Relaxed structures: SnTeO4

In SnTeO4, every Sn atom was replaced by Si or Hf. Each began in the structure of SnTeO4, and the atoms and the lattice relaxed within its symmetry.

SnTeO4 (Cmmm), unstable to distortion according to a learned potential, relaxed in PBE (VASP):
{"group": "Cmmm", "cell": {"a": 7.035, "b": 7.051, "c": 3.328}, "sites": [["O", "4g", 0.202, 0.5, 0], ["O", "4j", 0, 0.1875, 0.5], ["Sn", "2a", 0, 0, 0], ["Te", "2c", 0, 0.5, 0.5]]}

SiTeO4 (Cmmm), unstable to distortion according to a learned potential, relaxed in PBE (VASP):
{"group": "Cmmm", "cell": {"a": 6.695, "b": 6.757, "c": 2.982}, "sites": [["O", "4g", 0.2334, 0.5, 0], ["O", "4j", 0, 0.1706, 0.5], ["Si", "2a", 0, 0, 0], ["Te", "2c", 0, 0.5, 0.5]]}
